Relaxed structures: GeSi3C

In GeSi3C, one Si atom in 18 (site 3 of 6) was replaced by Al, Co or Ga. All runs used one cell of 30 atoms, in which the atoms and the lattice relaxed.

GeSi3C (R3m), relaxed in r2SCAN:
{"group": "R3m", "cell": {"a": 3.588, "c": 44.868}, "sites": [["C", "3a", 0, 0, 0.2478], ["C", "3a", 0, 0, 0.4538], ["Ge", "3a", 0, 0, 0.1067], ["Ge", "3a", 0, 0, 0.2927], ["Si", "3a", 0, 0, 0.0531], ["Si", "3a", 0, 0, 0.4962], ["Si", "3a", 0, 0, 0.6476], ["Si", "3a", 0, 0, 0.6996], ["Si", "3a", 0, 0, 0.8501], ["Si", "3a", 0, 0, 0.9022]]}

GeSi3C (started in R3m), relaxed in PBEsol (doubtful: it relaxed to a cell whose proportions differ from the given one's by over 8%):
{"group": "Cm", "cell": {"a": 6.162, "b": 3.559, "c": 15.162, "beta": 97.78}, "sites": [["C", "2a", 0.0462, 0.5, 0.6386], ["C", "2a", 0.2526, 0.5, 0.2577], ["Ge", "2a", 0.2081, 0.5, 0.1241], ["Ge", "2a", 0.393, 0.5, 0.6791], ["Si", "2a", 0.0041, 0.5, 0.5121], ["Si", "2a", 0.0978, 0, 0.2932], ["Si", "2a", 0.1496, 0, 0.4487], ["Si", "2a", 0.3003, 0, 0.9013], ["Si", "2a", 0.3521, 0, 0.056], ["Si", "2a", 0.4463, 0.5, 0.8392]]}

GeSi3C (R3m), relaxed in r2SCAN+rVV10:
{"group": "R3m", "cell": {"a": 3.579, "c": 44.824}, "sites": [["C", "3a", 0, 0, 0.5462], ["C", "3a", 0, 0, 0.7522], ["Ge", "3a", 0, 0, 0.7074], ["Ge", "3a", 0, 0, 0.8933], ["Si", "3a", 0, 0, 0.0977], ["Si", "3a", 0, 0, 0.1498], ["Si", "3a", 0, 0, 0.3004], ["Si", "3a", 0, 0, 0.3523], ["Si", "3a", 0, 0, 0.5038], ["Si", "3a", 0, 0, 0.9468]]}

GeSi3C (R3m), relaxed in HSE06:
{"group": "R3m", "cell": {"a": 3.579, "c": 44.849}, "sites": [["C", "3a", 0, 0, 0.2478], ["C", "3a", 0, 0, 0.4538], ["Ge", "3a", 0, 0, 0.1069], ["Ge", "3a", 0, 0, 0.2925], ["Si", "3a", 0, 0, 0.0532], ["Si", "3a", 0, 0, 0.4962], ["Si", "3a", 0, 0, 0.6477], ["Si", "3a", 0, 0, 0.6996], ["Si", "3a", 0, 0, 0.8501], ["Si", "3a", 0, 0, 0.9023]]}

GeSi3C (R3m), relaxed in HSEsol:
{"group": "R3m", "cell": {"a": 3.555, "c": 44.698}, "sites": [["C", "3a", 0, 0, 0.2477], ["C", "3a", 0, 0, 0.4537], ["Ge", "3a", 0, 0, 0.1069], ["Ge", "3a", 0, 0, 0.2924], ["Si", "3a", 0, 0, 0.0534], ["Si", "3a", 0, 0, 0.4961], ["Si", "3a", 0, 0, 0.6477], ["Si", "3a", 0, 0, 0.6996], ["Si", "3a", 0, 0, 0.8502], ["Si", "3a", 0, 0, 0.9023]]}

Al substituting for Si (site 3 of 6) in GeSi3C (R3m), 1 in 18, relaxed in r2SCAN:
30
Lattice="5.3635 -3.0966 0 5.3639 3.0973 0 -1.7879 1.0322 15.1445" pbc="T T T"
Si 1.777 -1.026 0.85
Si 5.364 -1.043 0.836
Si 3.586 2.071 0.836
Ge 3.564 -2.057 1.829
Ge 1.802 1.043 1.829
Ge 5.361 1.015 1.829
C 3.558 -2.054 3.835
C 1.808 1.046 3.836
C 5.362 1.009 3.836
Si -0.001 0.001 4.37
Si 3.576 0 4.415
Si 7.152 0 4.415
Al -0.001 0 6.738
Si 3.576 -0.001 6.806
Si 7.153 0.001 6.806
Si 1.805 -1.042 7.813
Si 5.365 -1.01 7.813
Si 3.558 2.053 7.813
C 1.805 -1.042 9.711
C 5.364 -1.011 9.71
C 3.558 2.054 9.71
Ge 3.579 -2.066 10.328
Ge 1.784 1.03 10.334
Ge 5.364 1.037 10.334
Si 3.582 -2.068 12.731
Si 1.781 1.029 12.744
Si 5.364 1.04 12.744
Si 3.576 -0.005 13.646
Si 7.156 0.003 13.646
Si -0.005 0.003 13.667

Al substituting for Si (site 3 of 6) in GeSi3C (R3m), 1 in 18, relaxed in PBEsol (doubtful: it relaxed to a cell whose proportions differ from the given one's by over 8%):
30
Lattice="5.3138 -3.0679 0.0013 5.3144 3.0691 0.0006 -1.7687 1.0212 15.218" pbc="T T T"
Si 1.757 -1.015 0.842
Si 5.314 -1.038 0.824
Si 3.557 2.054 0.824
Ge 3.529 -2.037 1.867
Ge 1.79 1.037 1.867
Ge 5.311 1.001 1.868
C 3.526 -2.036 3.87
C 1.791 1.036 3.87
C 5.313 1 3.871
Si 0 0 4.38
Si 3.544 0 4.437
Si 7.087 0 4.438
Al 0.001 -0.001 6.746
Si 3.544 -0.002 6.826
Si 7.088 0.001 6.826
Si 1.785 -1.031 7.867
Si 5.318 -1.007 7.866
Si 3.531 2.035 7.866
C 1.788 -1.032 9.762
C 5.316 -1.004 9.762
C 3.528 2.035 9.761
Ge 3.549 -2.049 10.368
Ge 1.768 1.019 10.375
Ge 5.315 1.028 10.376
Si 3.553 -2.051 12.771
Si 1.765 1.017 12.786
Si 5.316 1.032 12.787
Si -0.003 0.002 13.742
Si 3.545 -0.007 13.717
Si 7.093 0.003 13.718

Al substituting for Si (site 3 of 6) in GeSi3C (R3m), 1 in 18, relaxed in r2SCAN+rVV10:
30
Lattice="5.348 -3.0877 0 5.3483 3.0881 0 -1.7828 1.0293 15.1341" pbc="T T T"
Si 1.772 -1.023 0.847
Si 5.348 -1.041 0.833
Si 3.576 2.065 0.833
Ge 3.553 -2.051 1.831
Ge 1.797 1.041 1.831
Ge 5.346 1.011 1.831
C 3.547 -2.048 3.834
C 1.803 1.043 3.835
C 5.346 1.006 3.835
Si -0.001 0.001 4.365
Si 3.566 0 4.411
Si 7.131 0 4.411
Al 0 0 6.729
Si 3.565 -0.001 6.798
Si 7.132 0.001 6.798
Si 1.799 -1.039 7.81
Si 5.349 -1.008 7.81
Si 3.548 2.047 7.81
C 1.8 -1.039 9.707
C 5.349 -1.008 9.706
C 3.548 2.048 9.706
Ge 3.569 -2.061 10.321
Ge 1.779 1.027 10.327
Ge 5.348 1.034 10.327
Si 3.572 -2.062 12.717
Si 1.776 1.025 12.731
Si 5.348 1.038 12.731
Si 3.565 -0.005 13.638
Si 7.135 0.003 13.638
Si -0.005 0.003 13.659

Al substituting for Si (site 3 of 6) in GeSi3C (R3m), 1 in 18, relaxed in HSE06:
30
Lattice="5.3445 -3.0856 0 5.3446 3.0859 0 -1.7815 1.0286 15.1475" pbc="T T T"
Si 1.77 -1.022 0.848
Si 5.345 -1.041 0.834
Si 3.574 2.063 0.834
Ge 3.551 -2.05 1.837
Ge 1.796 1.04 1.837
Ge 5.342 1.01 1.838
C 3.545 -2.047 3.838
C 1.801 1.042 3.839
C 5.343 1.005 3.839
Si -0.001 0 4.366
Si 3.564 0 4.412
Si 7.126 0 4.412
Al 0 0 6.732
Si 3.563 -0.001 6.804
Si 7.127 0.001 6.804
Si 1.797 -1.038 7.821
Si 5.346 -1.009 7.82
Si 3.547 2.046 7.82
C 1.798 -1.038 9.716
C 5.345 -1.008 9.716
C 3.546 2.047 9.716
Ge 3.567 -2.059 10.324
Ge 1.777 1.026 10.33
Ge 5.345 1.033 10.33
Si 3.57 -2.061 12.728
Si 1.775 1.025 12.741
Si 5.344 1.037 12.741
Si -0.005 0.003 13.671
Si 3.563 -0.005 13.65
Si 7.131 0.003 13.65

Al substituting for Si (site 3 of 6) in GeSi3C (R3m), 1 in 18, relaxed in HSEsol:
30
Lattice="5.3082 -3.0647 -0.0001 5.3082 3.0647 0 -1.7697 1.0217 15.0974" pbc="T T T"
Si 1.758 -1.015 0.846
Si 5.308 -1.035 0.831
Si 3.55 2.05 0.831
Ge 3.526 -2.036 1.834
Ge 1.785 1.034 1.835
Ge 5.305 1.002 1.835
C 3.521 -2.033 3.825
C 1.789 1.035 3.826
C 5.306 0.998 3.826
Si -0.001 0 4.345
Si 3.539 0 4.394
Si 7.078 0 4.394
Al -0.001 0 6.702
Si 3.538 -0.001 6.777
Si 7.078 0.001 6.777
Si 1.783 -1.029 7.8
Si 5.309 -1.004 7.8
Si 3.524 2.033 7.8
C 1.785 -1.031 9.69
C 5.309 -1.002 9.689
C 3.522 2.033 9.689
Ge 3.543 -2.046 10.29
Ge 1.765 1.019 10.297
Ge 5.308 1.027 10.297
Si 3.546 -2.047 12.678
Si 1.762 1.018 12.693
Si 5.308 1.03 12.693
Si -0.005 0.003 13.629
Si 3.539 -0.005 13.607
Si 7.082 0.003 13.607

Co substituting for Si (site 3 of 6) in GeSi3C (R3m), 1 in 18, relaxed in r2SCAN:
30
Lattice="5.12 -2.956 0.0712 5.1742 3.0499 0.0356 -1.5496 0.8947 15.2084" pbc="T T T"
Si 1.635 -0.944 0.847
Si 5.141 -0.933 0.887
Si 3.433 2.021 0.852
Ge 3.388 -1.956 1.916
Ge 1.71 1.026 2.003
Ge 5.141 1.056 2.039
C 3.346 -1.932 3.871
C 5.117 1.04 4.024
C 1.713 1.054 3.989
Si 3.393 0.023 4.507
Si 6.851 0.1 4.543
Si -0.125 0.072 4.667
Si 3.549 -0.507 6.812
Si 7.388 0.23 6.848
Co -0.582 0.336 6.866
Si 1.279 -0.739 7.748
Si 5.701 -1.102 7.935
Si 3.859 1.62 7.899
C 1.791 -1.034 9.635
C 5.431 -1.003 9.801
C 3.638 1.804 9.766
Ge 3.591 -2.073 10.131
Ge 1.922 0.876 10.427
Ge 5.377 0.947 10.463
Si 3.541 -2.044 12.623
Si 1.871 0.913 12.824
Si 5.319 0.973 12.86
Si 0.077 -0.045 13.742
Si 3.605 -0.118 13.782
Si 7.079 -0.013 13.818

Co substituting for Si (site 3 of 6) in GeSi3C (R3m), 1 in 18, relaxed in PBEsol (doubtful: it relaxed to a cell whose proportions differ from the given one's by over 8%):
30
Lattice="5.0829 -2.9346 0.0628 5.1199 2.9987 0.0314 -1.5579 0.8995 15.2737" pbc="T T T"
Si 1.592 -0.919 0.837
Si 3.374 1.985 0.845
Si 5.088 -0.915 0.877
Ge 3.337 -1.927 1.939
Ge 1.659 1.023 2.055
Ge 5.064 1.05 2.086
C 3.298 -1.904 3.897
C 1.654 1.046 4.039
C 5.041 1.043 4.071
Si 3.332 0.028 4.532
Si 6.762 0.099 4.564
Si -0.142 0.082 4.702
Si 3.523 -0.54 6.819
Si 7.349 0.218 6.851
Co -0.582 0.336 6.907
Si 1.252 -0.723 7.786
Si 3.821 1.54 7.933
Si 5.697 -1.08 7.964
C 1.786 -1.031 9.65
C 5.396 -1.008 9.827
C 3.608 1.764 9.796
Ge 3.577 -2.065 10.065
Ge 1.909 0.853 10.47
Ge 5.336 0.919 10.501
Si 3.498 -2.019 12.568
Si 1.846 0.891 12.874
Si 5.271 0.954 12.906
Si 3.568 -0.158 13.848
Si 0.019 -0.011 13.803
Si 7.041 -0.012 13.879

Co substituting for Si (site 3 of 6) in GeSi3C (R3m), 1 in 18, relaxed in r2SCAN+rVV10:
30
Lattice="5.1087 -2.9495 0.0717 5.1582 3.0351 0.0358 -1.5451 0.8921 15.1971" pbc="T T T"
Si 1.627 -0.94 0.845
Si 5.127 -0.931 0.887
Si 3.419 2.01 0.851
Ge 3.376 -1.949 1.917
Ge 1.699 1.023 2.009
Ge 5.122 1.052 2.045
C 3.335 -1.926 3.87
C 1.7 1.05 3.992
C 5.099 1.038 4.028
Si 3.379 0.023 4.507
Si 6.828 0.098 4.542
Si -0.125 0.072 4.666
Si 3.543 -0.515 6.805
Si 7.376 0.224 6.841
Co -0.582 0.336 6.861
Si 1.274 -0.736 7.744
Si 5.7 -1.102 7.929
Si 3.854 1.599 7.894
C 1.791 -1.034 9.627
C 5.422 -1.005 9.795
C 3.631 1.792 9.759
Ge 3.587 -2.071 10.108
Ge 1.921 0.868 10.421
Ge 5.366 0.938 10.456
Si 3.535 -2.041 12.597
Si 1.869 0.905 12.813
Si 5.308 0.964 12.849
Si 0.071 -0.041 13.733
Si 3.597 -0.127 13.775
Si 7.067 -0.016 13.811

Co substituting for Si (site 3 of 6) in GeSi3C (R3m), 1 in 18, relaxed in HSE06:
30
Lattice="5.0999 -2.9444 0.077 5.1574 3.044 0.0385 -1.5305 0.8836 15.1871" pbc="T T T"
Si 1.625 -0.938 0.844
Si 3.421 2.018 0.848
Si 5.121 -0.928 0.886
Ge 3.376 -1.949 1.931
Ge 1.706 1.024 2.015
Ge 5.123 1.055 2.053
C 3.329 -1.922 3.882
C 5.095 1.042 4.031
C 1.702 1.055 3.993
Si 3.376 0.027 4.508
Si 6.822 0.106 4.547
Si -0.128 0.074 4.675
Si 3.538 -0.503 6.807
Si 7.362 0.232 6.845
Co -0.591 0.341 6.876
Si 1.28 -0.739 7.747
Si 5.692 -1.112 7.929
Si 3.866 1.615 7.89
C 1.804 -1.041 9.626
C 5.423 -1.007 9.791
C 3.641 1.796 9.753
Ge 3.595 -2.076 10.085
Ge 1.933 0.864 10.408
Ge 5.376 0.939 10.446
Si 3.54 -2.044 12.587
Si 1.879 0.904 12.807
Si 5.314 0.964 12.845
Si 0.084 -0.049 13.719
Si 3.607 -0.133 13.763
Si 7.076 -0.014 13.801

Co substituting for Si (site 3 of 6) in GeSi3C (R3m), 1 in 18, relaxed in HSEsol:
30
Lattice="5.0711 -2.9278 0.0752 5.1185 3.0099 0.0376 -1.5251 0.8805 15.1353" pbc="T T T"
Si 1.61 -0.929 0.841
Si 3.391 1.992 0.847
Si 5.089 -0.923 0.884
Ge 3.35 -1.934 1.926
Ge 1.683 1.015 2.019
Ge 5.081 1.044 2.057
C 3.305 -1.908 3.866
C 1.676 1.044 3.987
C 5.053 1.036 4.025
Si 3.346 0.024 4.495
Si 6.771 0.101 4.532
Si -0.13 0.075 4.663
Si 3.521 -0.527 6.777
Si 7.335 0.225 6.814
Co -0.59 0.34 6.851
Si 1.258 -0.726 7.723
Si 5.677 -1.106 7.899
Si 3.844 1.574 7.862
C 1.796 -1.037 9.588
C 3.617 1.772 9.719
C 5.392 -1.009 9.757
Ge 3.578 -2.066 10.027
Ge 1.92 0.852 10.372
Ge 5.341 0.921 10.41
Si 3.516 -2.03 12.516
Si 1.863 0.891 12.758
Si 5.279 0.951 12.796
Si 3.581 -0.142 13.72
Si 0.068 -0.039 13.675
Si 7.032 -0.02 13.757

Ga substituting for Si (site 3 of 6) in GeSi3C (R3m), 1 in 18, relaxed in r2SCAN (doubtful):
30
Lattice="5.3598 -3.0945 -0.0001 5.3601 3.095 0 -1.7868 1.0316 15.0862" pbc="T T T"
Si 5.36 -1.039 0.841
Si 3.58 2.067 0.841
Si 1.78 -1.028 0.85
Ge 3.566 -2.059 1.836
Ge 1.796 1.039 1.837
Ge 5.358 1.02 1.837
C 3.561 -2.056 3.841
C 1.8 1.041 3.842
C 5.359 1.015 3.842
Si -0.001 0.001 4.403
Si 3.574 0 4.41
Si 7.147 0 4.41
Ga -0.001 0 6.723
Si 3.573 -0.001 6.782
Si 7.147 0.001 6.782
Si 1.786 -1.031 7.757
Si 5.361 -1.03 7.756
Si 3.573 2.062 7.756
C 1.797 -1.037 9.653
C 5.36 -1.019 9.653
C 3.563 2.057 9.653
Ge 3.575 -2.064 10.273
Ge 1.784 1.031 10.277
Ge 5.36 1.034 10.277
Si 3.577 -2.065 12.677
Si 1.782 1.029 12.686
Si 5.36 1.037 12.686
Si -0.003 0.002 13.608
Si 3.573 -0.003 13.594
Si 7.15 0.002 13.594

Ga substituting for Si (site 3 of 6) in GeSi3C (R3m), 1 in 18, relaxed in PBEsol (doubtful: it relaxed to a cell whose proportions differ from the given one's by over 8%):
30
Lattice="5.3184 -3.0706 0.0006 5.3185 3.0707 0.0003 -1.7716 1.0228 15.1443" pbc="T T T"
Si 1.764 -1.019 0.843
Si 5.319 -1.034 0.831
Si 3.555 2.052 0.831
Ge 3.537 -2.042 1.87
Ge 1.784 1.032 1.871
Ge 5.317 1.009 1.871
C 3.535 -2.041 3.872
C 1.786 1.032 3.872
C 5.318 1.008 3.872
Si 0 0 4.413
Si 3.546 0 4.429
Si 7.092 0 4.429
Ga 0 0 6.73
Si 3.546 -0.002 6.798
Si 7.093 0 6.799
Si 1.77 -1.022 7.798
Si 5.32 -1.026 7.798
Si 3.549 2.047 7.797
C 1.782 -1.029 9.693
C 5.319 -1.013 9.693
C 3.537 2.041 9.692
Ge 3.549 -2.049 10.301
Ge 1.77 1.022 10.306
Ge 5.319 1.027 10.306
Si 3.552 -2.051 12.705
Si 1.768 1.02 12.717
Si 5.319 1.029 12.717
Si 3.546 -0.005 13.65
Si -0.003 0.002 13.667
Si 7.096 0.002 13.65

Ga substituting for Si (site 3 of 6) in GeSi3C (R3m), 1 in 18, relaxed in r2SCAN+rVV10:
30
Lattice="5.345 -3.0859 0 5.3452 3.0864 0 -1.7818 1.0287 15.0726" pbc="T T T"
Si 1.775 -1.025 0.848
Si 5.345 -1.036 0.838
Si 3.57 2.061 0.838
Ge 3.556 -2.053 1.838
Ge 1.791 1.036 1.838
Ge 5.344 1.017 1.838
C 3.551 -2.05 3.84
C 1.795 1.038 3.841
C 5.344 1.013 3.841
Si -0.001 0 4.398
Si 3.564 0 4.406
Si 7.127 0 4.406
Ga 0 0 6.714
Si 3.563 -0.001 6.773
Si 7.127 0.001 6.773
Si 1.781 -1.028 7.751
Si 5.346 -1.029 7.751
Si 3.564 2.057 7.751
C 1.791 -1.034 9.647
C 5.345 -1.016 9.646
C 3.553 2.051 9.646
Ge 3.566 -2.059 10.263
Ge 1.779 1.028 10.267
Ge 5.345 1.032 10.267
Si 3.568 -2.06 12.661
Si 1.777 1.026 12.671
Si 5.345 1.034 12.671
Si -0.003 0.002 13.597
Si 3.563 -0.004 13.582
Si 7.13 0.002 13.582

Ga substituting for Si (site 3 of 6) in GeSi3C (R3m), 1 in 18, relaxed in HSE06:
30
Lattice="5.3419 -3.0842 0 5.342 3.0843 0 -1.7807 1.0281 15.0978" pbc="T T T"
Si 1.773 -1.024 0.848
Si 5.342 -1.037 0.838
Si 3.569 2.06 0.838
Ge 3.553 -2.051 1.843
Ge 1.791 1.036 1.844
Ge 5.34 1.015 1.844
C 3.549 -2.049 3.844
C 1.795 1.037 3.844
C 5.341 1.011 3.844
Si 0 0 4.393
Si 3.562 0 4.409
Si 7.123 0 4.409
Ga 0 0 6.718
Si 3.561 -0.001 6.784
Si 7.123 0.001 6.784
Si 1.783 -1.029 7.773
Si 5.343 -1.025 7.772
Si 3.559 2.054 7.772
C 1.791 -1.034 9.667
C 5.342 -1.015 9.667
C 3.55 2.049 9.667
Ge 3.564 -2.058 10.277
Ge 1.778 1.027 10.282
Ge 5.342 1.031 10.282
Si 3.566 -2.059 12.682
Si 1.776 1.025 12.692
Si 5.342 1.034 12.692
Si -0.004 0.002 13.62
Si 3.561 -0.004 13.606
Si 7.126 0.002 13.606

Ga substituting for Si (site 3 of 6) in GeSi3C (R3m), 1 in 18, relaxed in HSEsol:
30
Lattice="5.3057 -3.0632 0 5.3059 3.0636 0 -1.7686 1.0211 15.0404" pbc="T T T"
Si 1.761 -1.017 0.846
Si 5.306 -1.03 0.836
Si 3.545 2.047 0.836
Ge 3.529 -2.037 1.841
Ge 1.779 1.029 1.842
Ge 5.304 1.009 1.842
C 3.525 -2.035 3.831
C 1.782 1.03 3.831
C 5.305 1.005 3.831
Si 0 0 4.377
Si 3.537 0 4.389
Si 7.075 0 4.389
Ga 0 0 6.687
Si 3.537 0 6.754
Si 7.075 0.001 6.754
Si 1.767 -1.02 7.745
Si 5.306 -1.022 7.744
Si 3.538 2.042 7.744
C 1.778 -1.027 9.634
C 5.306 -1.009 9.633
C 3.527 2.036 9.633
Ge 3.54 -2.044 10.237
Ge 1.766 1.02 10.242
Ge 5.306 1.024 10.242
Si 3.542 -2.045 12.626
Si 1.764 1.019 12.637
Si 5.306 1.027 12.637
Si -0.004 0.002 13.571
Si 3.537 -0.004 13.556
Si 7.078 0.002 13.556
